Relaxed structures: HgTe

In HgTe, one Hg atom in 12 was replaced by Ga, Ag or In. All runs used one cell of 24 atoms, in which the atoms and the lattice relaxed.

HgTe (P3221), relaxed in PBE+D3 (SIESTA):
{"group": "P3_221", "cell": {"a": 4.504, "c": 10.398}, "sites": [["Hg", "3a", 0, 0.6315, "1/3"], ["Te", "3b", 0, 0.5528, "5/6"]]}

Ga substituting for Hg in HgTe (P3221), 1 in 12, relaxed in PBE (VASP):
24
Lattice="9.2338 0.1789 -0.0592 -4.4619 8.0862 0.0592 -0.0621 0.0359 10.533" pbc="T T T"
Ga 1.344 2.328 0
Hg 4.046 7.008 0
Hg 6.374 2.774 0.119
Te 2.129 0.249 1.647
Te 0.112 4.119 1.56
Te 4.637 4.235 1.694
Te 6.8 0.155 1.754
Hg 3.852 1.624 3.463
Hg 1.68 5.347 3.455
Hg 8.412 1.496 3.554
Hg 6.221 5.41 3.59
Te -0.989 6.248 5.184
Te 1.22 2.185 5.267
Te 5.843 2.304 5.349
Te 3.56 6.239 5.267
Hg 1.512 8.128 6.943
Hg -2.972 8.069 6.979
Hg -0.581 4.184 7.07
Hg 3.728 4.164 7.078
Te -3.328 6.002 8.779
Te 1.287 6.169 8.839
Te -0.911 2.004 8.886
Te 3.449 2.192 8.973
Hg -0.846 6.943 10.414

Ga substituting for Hg in HgTe (P3221), 1 in 12, relaxed in PBE+D3 (SIESTA):
24
Lattice="8.8027 0.0653 0.0175 -4.3448 7.656 -0.0175 0.0283 -0.0163 10.4401" pbc="T T T"
Ga 1.188 2.058 0
Hg 5.871 2.462 0.022
Hg 3.717 6.438 0
Te -0.11 3.805 1.594
Te 1.801 0.057 1.72
Te 6.208 0.074 1.834
Te 4.195 3.91 1.765
Hg 1.626 5.094 3.406
Hg 3.729 1.386 3.493
Hg 7.987 1.486 3.519
Hg 5.9 5.147 3.57
Te -0.783 6.104 5.026
Te 1.302 2.223 5.22
Te 3.534 6.089 5.22
Te 5.707 2.357 5.414
Hg -0.636 3.906 6.947
Hg -2.678 7.644 6.921
Hg 1.536 7.667 6.87
Hg 3.627 3.939 7.034
Te -3.012 5.397 8.606
Te -0.823 1.571 8.72
Te 1.317 5.571 8.675
Te 3.379 1.791 8.846
Hg -0.775 6.299 10.418

Ag substituting for Hg in HgTe (P3221), 1 in 12, relaxed in PBE (VASP):
24
Lattice="9.3451 0.024 -0.0951 -4.6518 8.1051 0.0951 -0.1048 0.0605 10.3483" pbc="T T T"
Ag 1.414 2.449 0
Hg 3.924 6.797 0
Hg -0.781 6.655 0.109
Te 2.24 0.111 1.631
Te 6.899 0.056 1.616
Te -0.072 4.045 1.691
Te 4.553 4.088 1.661
Hg 3.872 1.431 3.414
Hg -0.846 1.474 3.439
Hg 1.568 5.357 3.446
Hg -3.118 5.406 3.469
Te 5.898 2.175 5.131
Te 1.19 2.182 5.174
Te 3.523 6.223 5.174
Te -1.171 6.256 5.217
Hg 1.595 0.065 6.909
Hg 6.136 0.063 6.879
Hg -0.801 4.129 6.934
Hg 3.751 4.097 6.902
Te 3.434 2.021 8.657
Te -1.128 2.056 8.718
Te 1.159 6.048 8.688
Te -3.506 6.063 8.732
Hg 6.049 2.711 10.239

Ag substituting for Hg in HgTe (P3221), 1 in 12, relaxed in PBE+D3 (SIESTA):
24
Lattice="8.9687 -0.0151 -0.0371 -4.4974 7.7596 0.0371 -0.0365 0.0211 10.3586" pbc="T T T"
Ag 1.425 2.468 0
Hg 3.679 6.372 0
Hg -0.84 6.308 0.053
Te 1.986 0.055 1.671
Te -0.247 3.844 1.704
Te 4.2 3.855 1.679
Te 1.958 7.737 1.722
Hg 3.632 1.452 3.448
Hg 8.08 1.475 3.406
Hg -3.103 5.347 3.418
Hg 1.4 5.246 3.452
Te 1.216 2.149 5.179
Te 5.714 2.155 5.182
Te -1.027 6.047 5.176
Te 3.457 6.029 5.179
Hg 6.146 0.007 6.941
Hg -0.595 3.892 6.911
Hg 3.806 3.857 6.907
Hg -2.8 7.756 6.953
Te 5.685 5.585 8.636
Te 3.416 1.729 8.655
Te -0.982 1.768 8.687
Te 1.202 5.586 8.68
Hg 5.846 2.448 10.306

In substituting for Hg in HgTe (P3221), 1 in 12, relaxed in PBE (VASP):
24
Lattice="9.2363 0.1543 -0.1124 -4.4845 8.076 0.1124 -0.1224 0.0706 10.6078" pbc="T T T"
In 1.399 2.424 0
Hg 6.227 2.721 0.011
Hg 4.003 6.933 0
Te 2.183 0.14 1.726
Te 6.819 0.174 1.684
Te 4.564 4.223 1.685
Te -0.063 4.187 1.752
Hg 3.807 1.668 3.426
Hg 8.392 1.523 3.521
Hg 1.628 5.439 3.517
Hg 6.173 5.363 3.612
Te 1.196 2.214 5.304
Te 5.807 2.258 5.276
Te -1.07 6.229 5.332
Te 3.546 6.284 5.304
Hg 1.436 8.098 6.996
Hg 3.774 4.2 7.091
Hg -3 8.1 7.087
Hg -0.582 4.201 7.182
Te -1.093 2.031 8.882
Te 3.535 2.11 8.856
Te -3.381 6.063 8.924
Te 1.253 6.135 8.923
Hg -0.879 6.824 10.597

In substituting for Hg in HgTe (P3221), 1 in 12, relaxed in PBE+D3 (SIESTA):
24
Lattice="8.841 0.0447 -0.0649 -4.3817 7.6789 0.0649 -0.0642 0.0371 10.4995" pbc="T T T"
Hg 5.841 2.484 -0.008
In 1.485 2.571 0
Hg 3.72 6.443 0
Te 4.038 3.875 1.648
Te 6.331 0.039 1.704
Te 1.908 0.067 1.679
Te -0.421 3.918 1.861
Hg 8.025 1.42 3.446
Hg 3.607 1.453 3.482
Hg 5.866 5.095 3.525
Hg 1.389 5.269 3.515
Te 1.22 2.188 5.25
Te 5.7 2.281 5.183
Te 3.449 6.048 5.25
Te -0.939 6.114 5.317
Hg -0.609 3.887 7.017
Hg 3.805 3.875 6.984
Hg 1.415 7.665 6.974
Hg -2.847 7.697 7.053
Te 3.539 1.632 8.638
Te -0.96 1.723 8.821
Te -3.196 5.539 8.796
Te 1.273 5.472 8.851
Hg -0.834 6.337 10.507
